Relaxed structures: TaV3Mo4

In TaV3Mo4, every V atom was replaced by Ti, Nb or W. Each began in the structure of TaV3Mo4, and the atoms and the lattice relaxed within its symmetry.

TaV3Mo4 (Pmmm), relaxed in LDA (VASP):
{"group": "Pmmm", "cell": {"a": 3.069, "b": 4.343, "c": 8.615}, "sites": [["Mo", "1f", 0.5, 0.5, 0], ["Mo", "1h", 0.5, 0.5, 0.5], ["Mo", "2s", 0.5, 0, 0.26], ["Ta", "1a", 0, 0, 0], ["V", "1c", 0, 0, 0.5], ["V", "2r", 0, 0.5, 0.2555]]}

TaV3Mo4 (Pmmm), relaxed in MS0 (VASP):
{"group": "Pmmm", "cell": {"a": 3.104, "b": 4.387, "c": 8.715}, "sites": [["Mo", "1f", 0.5, 0.5, 0], ["Mo", "1h", 0.5, 0.5, 0.5], ["Mo", "2s", 0.5, 0, 0.2592], ["Ta", "1a", 0, 0, 0], ["V", "1c", 0, 0, 0.5], ["V", "2r", 0, 0.5, 0.254]]}

TaV3Mo4 (Pmmm), relaxed in HISS (our DFT code):
{"group": "Pmmm", "cell": {"a": 3.078, "b": 4.463, "c": 8.531}, "sites": [["Mo", "1f", 0.5, 0.5, 0], ["Mo", "1h", 0.5, 0.5, 0.5], ["Mo", "2s", 0.5, 0, 0.2633], ["Ta", "1a", 0, 0, 0], ["V", "1c", 0, 0, 0.5], ["V", "2r", 0, 0.5, 0.2556]]}

TaV3Mo4 (Pmmm), relaxed in HSE06 (our DFT code):
{"group": "Pmmm", "cell": {"a": 3.088, "b": 4.433, "c": 8.61}, "sites": [["Mo", "1f", 0.5, 0.5, 0], ["Mo", "1h", 0.5, 0.5, 0.5], ["Mo", "2s", 0.5, 0, 0.2617], ["Ta", "1a", 0, 0, 0], ["V", "1c", 0, 0, 0.5], ["V", "2r", 0, 0.5, 0.2554]]}

TaTi3Mo4 (Pmmm), relaxed in PBEsol (our DFT code):
{"group": "Pmmm", "cell": {"a": 3.149, "b": 4.479, "c": 8.829}, "sites": [["Mo", "1f", 0.5, 0.5, 0], ["Mo", "1h", 0.5, 0.5, 0.5], ["Mo", "2s", 0.5, 0, 0.2546], ["Ta", "1a", 0, 0, 0], ["Ti", "1c", 0, 0, 0.5], ["Ti", "2r", 0, 0.5, 0.254]]}

TaTi3Mo4 (Pmmm), relaxed in r2SCAN+SOC (our DFT code):
{"group": "Pmmm", "cell": {"a": 3.176, "b": 4.514, "c": 8.898}, "sites": [["Mo", "1f", 0.5, 0.5, 0], ["Mo", "1h", 0.5, 0.5, 0.5], ["Mo", "2s", 0.5, 0, 0.2538], ["Ta", "1a", 0, 0, 0], ["Ti", "1c", 0, 0, 0.5], ["Ti", "2r", 0, 0.5, 0.2546]]}

TaTi3Mo4 (Pmmm), relaxed in HISS (our DFT code) (doubtful: it relaxed to a cell whose proportions differ from the given one's by over 8%):
{"group": "Pmmm", "cell": {"a": 3.267, "b": 4.687, "c": 8.264}, "sites": [["Mo", "1f", 0.5, 0.5, 0], ["Mo", "1h", 0.5, 0.5, 0.5], ["Mo", "2s", 0.5, 0, 0.2582], ["Ta", "1a", 0, 0, 0], ["Ti", "1c", 0, 0, 0.5], ["Ti", "2r", 0, 0.5, 0.253]]}

TaTi3Mo4 (Pmmm), relaxed in HSE06 (our DFT code):
{"group": "Pmmm", "cell": {"a": 3.234, "b": 4.628, "c": 8.451}, "sites": [["Mo", "1f", 0.5, 0.5, 0], ["Mo", "1h", 0.5, 0.5, 0.5], ["Mo", "2s", 0.5, 0, 0.2581], ["Ta", "1a", 0, 0, 0], ["Ti", "1c", 0, 0, 0.5], ["Ti", "2r", 0, 0.5, 0.254]]}

TaNb3Mo4 (Pmmm), relaxed in HISS (our DFT code):
{"group": "Pmmm", "cell": {"a": 3.196, "b": 4.547, "c": 9.02}, "sites": [["Mo", "1f", 0.5, 0.5, 0], ["Mo", "1h", 0.5, 0.5, 0.5], ["Mo", "2s", 0.5, 0, 0.2509], ["Nb", "1c", 0, 0, 0.5], ["Nb", "2r", 0, 0.5, 0.2492], ["Ta", "1a", 0, 0, 0]]}

TaNb3Mo4 (Pmmm), relaxed in HSE06 (our DFT code):
{"group": "Pmmm", "cell": {"a": 3.203, "b": 4.538, "c": 9.055}, "sites": [["Mo", "1f", 0.5, 0.5, 0], ["Mo", "1h", 0.5, 0.5, 0.5], ["Mo", "2s", 0.5, 0, 0.2509], ["Nb", "1c", 0, 0, 0.5], ["Nb", "2r", 0, 0.5, 0.2493], ["Ta", "1a", 0, 0, 0]]}

TaW3Mo4 (Pmmm), relaxed in LDA (VASP):
{"group": "Pmmm", "cell": {"a": 3.137, "b": 4.437, "c": 8.875}, "sites": [["Mo", "1f", 0.5, 0.5, 0], ["Mo", "1h", 0.5, 0.5, 0.5], ["Mo", "2s", 0.5, 0, 0.2542], ["Ta", "1a", 0, 0, 0], ["W", "1c", 0, 0, 0.5], ["W", "2r", 0, 0.5, 0.2512]]}

TaW3Mo4 (Pmmm), relaxed in MS0 (VASP):
{"group": "Pmmm", "cell": {"a": 3.16, "b": 4.47, "c": 8.94}, "sites": [["Mo", "1f", 0.5, 0.5, 0], ["Mo", "1h", 0.5, 0.5, 0.5], ["Mo", "2s", 0.5, 0, 0.2542], ["Ta", "1a", 0, 0, 0], ["W", "1c", 0, 0, 0.5], ["W", "2r", 0, 0.5, 0.251]]}

TaW3Mo4 (Pmmm), relaxed in HISS (our DFT code):
{"group": "Pmmm", "cell": {"a": 3.157, "b": 4.463, "c": 8.94}, "sites": [["Mo", "1f", 0.5, 0.5, 0], ["Mo", "1h", 0.5, 0.5, 0.5], ["Mo", "2s", 0.5, 0, 0.2555], ["Ta", "1a", 0, 0, 0], ["W", "1c", 0, 0, 0.5], ["W", "2r", 0, 0.5, 0.2511]]}

TaW3Mo4 (Pmmm), held on the lattice of TaV3Mo4, relaxed in r2SCAN (our DFT code):
{"group": "Pmmm", "cell": {"a": 3.109, "b": 4.411, "c": 8.705}, "sites": [["Mo", "1f", 0.5, 0.5, 0], ["Mo", "1h", 0.5, 0.5, 0.5], ["Mo", "2s", 0.5, 0, 0.2538], ["Ta", "1a", 0, 0, 0], ["W", "1c", 0, 0, 0.5], ["W", "2r", 0, 0.5, 0.2508]]}

TaW3Mo4 (Pmmm), held on the lattice of TaV3Mo4, relaxed in PBEsol (our DFT code):
{"group": "Pmmm", "cell": {"a": 3.088, "b": 4.373, "c": 8.665}, "sites": [["Mo", "1f", 0.5, 0.5, 0], ["Mo", "1h", 0.5, 0.5, 0.5], ["Mo", "2s", 0.5, 0, 0.2535], ["Ta", "1a", 0, 0, 0], ["W", "1c", 0, 0, 0.5], ["W", "2r", 0, 0.5, 0.2508]]}

TaW3Mo4 (Pmmm), held on the lattice of TaV3Mo4, relaxed in r2SCAN+SOC (our DFT code):
{"group": "Pmmm", "cell": {"a": 3.109, "b": 4.412, "c": 8.702}, "sites": [["Mo", "1f", 0.5, 0.5, 0], ["Mo", "1h", 0.5, 0.5, 0.5], ["Mo", "2s", 0.5, 0, 0.2538], ["Ta", "1a", 0, 0, 0], ["W", "1c", 0, 0, 0.5], ["W", "2r", 0, 0.5, 0.2507]]}

TaW3Mo4 (Pmmm), held on the lattice of TaV3Mo4, relaxed in HISS (our DFT code):
{"group": "Pmmm", "cell": {"a": 3.078, "b": 4.464, "c": 8.528}, "sites": [["Mo", "1f", 0.5, 0.5, 0], ["Mo", "1h", 0.5, 0.5, 0.5], ["Mo", "2s", 0.5, 0, 0.2544], ["Ta", "1a", 0, 0, 0], ["W", "1c", 0, 0, 0.5], ["W", "2r", 0, 0.5, 0.2505]]}

TaW3Mo4 (Pmmm), held on the lattice of TaV3Mo4, relaxed in HSE06 (our DFT code):
{"group": "Pmmm", "cell": {"a": 3.088, "b": 4.433, "c": 8.609}, "sites": [["Mo", "1f", 0.5, 0.5, 0], ["Mo", "1h", 0.5, 0.5, 0.5], ["Mo", "2s", 0.5, 0, 0.2542], ["Ta", "1a", 0, 0, 0], ["W", "1c", 0, 0, 0.5], ["W", "2r", 0, 0.5, 0.2506]]}
